Relaxed structures: Mg2CdHgSe4

Biaxial strain was applied to Mg2CdHgSe4 in the (100) plane. Positive strain is tensile. Indices refer to the conventional cell of the ordered crystal (Pm). The atoms and the rest of the lattice relaxed, so that the only stress is the imposed one.

Mg2CdHgSe4 (Pm), relaxed in r2SCAN:
{"group": "Pm", "cell": {"a": 7.337, "b": 4.436, "c": 7.375, "beta": 105.91}, "sites": [["Cd", "1b", 0.7323, 0.5, 0.7487], ["Hg", "1b", 0.2487, 0.5, 0.273], ["Mg", "1a", 0.0161, 0, 0.9933], ["Mg", "1a", 0.7303, 0, 0.2585], ["Se", "1a", 0.0971, 0, 0.3712], ["Se", "1a", 0.6375, 0, 0.897], ["Se", "1b", 0.1226, 0.5, 0.8737], ["Se", "1b", 0.6232, 0.5, 0.3769]]}

Mg2CdHgSe4 (Pm), +0.5% biaxial strain in the (100) plane, relaxed in r2SCAN:
{"group": "Pm", "cell": {"a": 7.31, "b": 4.458, "c": 7.412, "beta": 106.03}, "sites": [["Cd", "1b", 0.7294, 0.5, 0.7496], ["Hg", "1b", 0.2493, 0.5, 0.2713], ["Mg", "1a", 0.0161, 0, 0.9929], ["Mg", "1a", 0.7305, 0, 0.2588], ["Se", "1a", 0.0988, 0, 0.369], ["Se", "1a", 0.6364, 0, 0.8978], ["Se", "1b", 0.1216, 0.5, 0.8745], ["Se", "1b", 0.6257, 0.5, 0.3784]]}

Mg2CdHgSe4 (Pm), +0.5% biaxial strain in the (100) plane, relaxed in PBEsol:
{"group": "Pm", "cell": {"a": 7.257, "b": 4.417, "c": 7.361, "beta": 106.65}, "sites": [["Cd", "1b", 0.7331, 0.5, 0.7508], ["Hg", "1b", 0.2453, 0.5, 0.267], ["Mg", "1a", 0.0153, 0, 0.9947], ["Mg", "1a", 0.7307, 0, 0.2587], ["Se", "1a", 0.1026, 0, 0.376], ["Se", "1a", 0.6315, 0, 0.8939], ["Se", "1b", 0.1256, 0.5, 0.8718], ["Se", "1b", 0.6236, 0.5, 0.3792]]}

Mg2CdHgSe4 (Pm), +1% biaxial strain in the (100) plane, relaxed in r2SCAN:
{"group": "Pm", "cell": {"a": 7.284, "b": 4.48, "c": 7.449, "beta": 106.14}, "sites": [["Cd", "1b", 0.727, 0.5, 0.7503], ["Hg", "1b", 0.2497, 0.5, 0.2701], ["Mg", "1a", 0.0163, 0, 0.9926], ["Mg", "1a", 0.7303, 0, 0.2587], ["Se", "1a", 0.1002, 0, 0.3668], ["Se", "1a", 0.6355, 0, 0.8983], ["Se", "1b", 0.1209, 0.5, 0.8755], ["Se", "1b", 0.6279, 0.5, 0.3798]]}

Mg2CdHgSe4 (Pm), +1% biaxial strain in the (100) plane, relaxed in PBEsol:
{"group": "Pm", "cell": {"a": 7.229, "b": 4.439, "c": 7.397, "beta": 106.72}, "sites": [["Cd", "1b", 0.7311, 0.5, 0.7514], ["Hg", "1b", 0.2457, 0.5, 0.2663], ["Mg", "1a", 0.0157, 0, 0.9946], ["Mg", "1a", 0.7299, 0, 0.2582], ["Se", "1a", 0.1035, 0, 0.3738], ["Se", "1a", 0.6307, 0, 0.8941], ["Se", "1b", 0.1253, 0.5, 0.8732], ["Se", "1b", 0.6258, 0.5, 0.3806]]}

Mg2CdHgSe4 (Pm), +1.5% biaxial strain in the (100) plane, relaxed in r2SCAN:
{"group": "Pm", "cell": {"a": 7.256, "b": 4.502, "c": 7.486, "beta": 106.23}, "sites": [["Cd", "1b", 0.7242, 0.5, 0.7511], ["Hg", "1b", 0.2504, 0.5, 0.2685], ["Mg", "1a", 0.0163, 0, 0.9922], ["Mg", "1a", 0.7304, 0, 0.2591], ["Se", "1a", 0.1019, 0, 0.3646], ["Se", "1a", 0.6344, 0, 0.899], ["Se", "1b", 0.12, 0.5, 0.8763], ["Se", "1b", 0.6302, 0.5, 0.3814]]}

Mg2CdHgSe4 (Pm), +1.5% biaxial strain in the (100) plane, relaxed in PBEsol:
{"group": "Pm", "cell": {"a": 7.195, "b": 4.461, "c": 7.434, "beta": 106.77}, "sites": [["Cd", "1b", 0.7282, 0.5, 0.7525], ["Hg", "1b", 0.2466, 0.5, 0.2645], ["Mg", "1a", 0.0158, 0, 0.9941], ["Mg", "1a", 0.7298, 0, 0.2586], ["Se", "1a", 0.1051, 0, 0.3711], ["Se", "1a", 0.6292, 0, 0.895], ["Se", "1b", 0.1246, 0.5, 0.8739], ["Se", "1b", 0.6286, 0.5, 0.3825]]}

Mg2CdHgSe4 (Pm), +1.5% biaxial strain in the (100) plane, other dimensions held, relaxed in r2SCAN:
{"group": "Pm", "cell": {"a": 7.346, "b": 4.502, "c": 7.486, "beta": 106.16}, "sites": [["Cd", "1b", 0.7276, 0.5, 0.7502], ["Hg", "1b", 0.2506, 0.5, 0.2711], ["Mg", "1a", 0.0155, 0, 0.9928], ["Mg", "1a", 0.7308, 0, 0.2586], ["Se", "1a", 0.0993, 0, 0.3641], ["Se", "1a", 0.6385, 0, 0.8985], ["Se", "1b", 0.1186, 0.5, 0.8774], ["Se", "1b", 0.627, 0.5, 0.3796]]}

Mg2CdHgSe4 (Pm), +1.5% biaxial strain in the (100) plane, other dimensions held, relaxed in PBEsol:
{"group": "Pm", "cell": {"a": 7.295, "b": 4.461, "c": 7.434, "beta": 106.8}, "sites": [["Cd", "1b", 0.7313, 0.5, 0.7512], ["Hg", "1b", 0.2467, 0.5, 0.267], ["Mg", "1a", 0.0148, 0, 0.9947], ["Mg", "1a", 0.7308, 0, 0.2585], ["Se", "1a", 0.1029, 0, 0.3709], ["Se", "1a", 0.6339, 0, 0.8946], ["Se", "1b", 0.1225, 0.5, 0.875], ["Se", "1b", 0.6249, 0.5, 0.3803]]}
